Cd7HgTe8 (Cm)

The starting structure is that of CdTe (P6_3mc), with 1/8 of the Cd replaced by Hg in one ordered arrangement.

We optimised the atoms and lattice with plane-wave PBEsol in VASP, keeping the symmetry. We then ran the hybrid HSE06@PBE (GPAW) and GLLB-SC (GPAW) on the result. For comparison we relaxed it with the machine-learned potential SevenNet-0.

Computing times, on virtual CPUs of a shared server
Method | k-points | One run
PBEsol (VASP) | 3×3×3 | not given
GLLB-SC (GPAW) | 3×3×3 | 86 s on 6 CPUs
HSE06@PBE (GPAW) | 2×2×2 | 2.8 min on 6 CPUs
SevenNet-0 | n/a | under 1 s on 1 CPU
One run is the wall time to compute the 16-atom cell from scratch, at fixed geometry with those k-points, plus any analysis of its bands, orbitals and charges, which differs between methods.

Spin-orbit coupling is left out of the properties listed below, though the crystal holds Hg and Te.

The crystal is monoclinic, Cm (No. 8), with a = 15.052 Å, b = 9.174 Å, c = 7.944 Å, β = 90.0°. Its sites are Cd 4b (1/2, 0.250, 0.167), 2a (0.2502, 0, 0.333), 2a (0.0003, 0, 0.667), 4b (0.2502, 0.250, 0.833), 2a (0.4999, 0, 0.667); Te 4b (0.1871, 0.250, 0.166), 2a (0.4373, 0, 0.334), 2a (0.1874, 0, 0.667), 4b (0.4373, 0.250, 0.833), 2a (0.9380, 0, 0.334), 2a (0.6871, 0, 0.667); Hg 2a (0.7505, 0, 0.333). Cd has 4 Te at 2.81 to 2.82 Å; Hg has 4 Te at 2.82 Å.

Property | Method and value
Band gap (eV) | PBEsol gives 0.46, HSE06@PBE gives 1.27, GLLB-SC gives 1.17
Formation energy (eV/atom) | PBEsol gives −0.343, SevenNet-0 gives −0.447
Volume per atom (Å³) | PBEsol gives 34.28, SevenNet-0 gives 36.51
Bulk modulus (GPa) | SevenNet-0 gives 35
Harmonic-mean electron mass (m_e) | PBEsol gives 0.043
Harmonic-mean hole mass (m_e) | PBEsol gives 0.13

In PBEsol the gap is direct; the valence edge is mainly Te p; the conduction edge is mainly Cd s and Te s.

At 0 K, SevenNet-0 finds no imaginary vibration at the zone centre.